Relaxed structures: Mn3O4

In Mn3O4, every Mn atom was replaced by Fe, Ni or Cu. Each began in the structure of Mn3O4, and the atoms and the lattice relaxed within its symmetry.

Ni3O4 (started in Fd-3m), not the ground state, relaxed in LDA (our DFT code) (doubtful):
{"group": "I4_1/amd", "origin": 2, "cell": {"a": 5.597, "c": 7.915}, "sites": [["Ni", "4b", 0, 0.25, 0.375], ["Ni", "8c", 0, 0, 0], ["O", "16h", 0, 0.0204, 0.7602]]}

Ni3O4 (Fd-3m), not the ground state, relaxed in r2SCAN (our DFT code) (doubtful):
{"group": "Fd-3m", "origin": 2, "cell": {"a": 8.032}, "sites": [["Ni", "8a", 0.125, 0.125, 0.125], ["Ni", "16d", 0, 0, 0.5], ["O", "32e", 0.0106, 0.0106, 0.7394]]}

Cu3O4 (I41/amd), relaxed in PBEsol (VASP) (doubtful):
{"group": "I4_1/amd", "origin": 2, "cell": {"a": 5.555, "c": 9.264}, "sites": [["Cu", "4a", 0, 0.25, 0.875], ["Cu", "8d", 0, 0, 0.5], ["O", "16h", 0, 0.0245, 0.2493]]}

Cu3O4 (I41/amd), relaxed in LDA (our DFT code):
{"group": "I4_1/amd", "origin": 2, "cell": {"a": 5.482, "c": 9.104}, "sites": [["Cu", "4a", 0, 0.25, 0.875], ["Cu", "8d", 0, 0, 0.5], ["O", "16h", 0, 0.0241, 0.2496]]}

Cu3O4 (I41/amd), relaxed in r2SCAN (our DFT code):
{"group": "I4_1/amd", "origin": 2, "cell": {"a": 5.522, "c": 9.538}, "sites": [["Cu", "4a", 0, 0.25, 0.875], ["Cu", "8d", 0, 0, 0.5], ["O", "16h", 0, 0.0266, 0.2456]]}

Ni3O4 (I41/amd), held on the lattice of Mn3O4, spin-polarized, relaxed in PBEsol (VASP) (doubtful):
{"group": "I4_1/amd", "origin": 2, "cell": {"a": 5.764, "c": 9.347}, "sites": [["Ni", "4a", 0, 0.25, 0.875], ["Ni", "8d", 0, 0, 0.5], ["O", "16h", 0, 0.0256, 0.2554]]}
